Computed properties of MnCo2Pt3 (P4/mmm)

MnCo2Pt3 was derived from FeCo2Pt3 (P4/mmm; itself made from CoPt by substitution) by replacing Fe by Mn.

We optimised the atoms and lattice with plane-wave PBEsol in VASP, keeping the symmetry. For comparison we relaxed it with the machine-learned potential PET-OMat-S.

Computing times, on virtual CPUs of a shared server
Method | k-points | One run
PBEsol (VASP) | 13×13×3 | 2.5 min on 2 CPUs
PET-OMat-S | n/a | under 1 s on 1 CPU
One run is the wall time to compute the 6-atom cell from scratch, at fixed geometry with those k-points, plus any analysis of its bands, orbitals and charges, which differs between methods.

The density of states is a broadened average over interpolated bands, and can be 20% or more from the value at the Fermi level itself. The formation energy's elemental references include antiferromagnetic fcc Mn. The spins were started parallel, and another order may lie lower.

Property | PBEsol | PET-OMat-S
Formation energy (eV/atom) | −0.111 | −0.174
Spin moment per atom (μB) | 1.41 | n/a
Volume per atom (Å³) | 13.35 | 13.26
Bulk modulus (GPa) | n/a | 128
Density of states at E_F (states/eV per atom) | 1.12 | n/a

It has no band gap in PBEsol, and the states at the Fermi level are mainly Co d and Pt d.

At 0 K, PET-OMat-S finds no imaginary vibration at the zone centre.

The crystal is tetragonal (P4/mmm). Its primitive cell in POSCAR format:
MnCo2Pt3
1.0
2.6958 0 0
0 2.6958 0
0 0 11.023
Mn Co Pt
1 2 3
Direct
0 0 0
0 0 0.664
0 0 0.336
0.5 0.5 0.8268
0.5 0.5 0.1732
0.5 0.5 0.5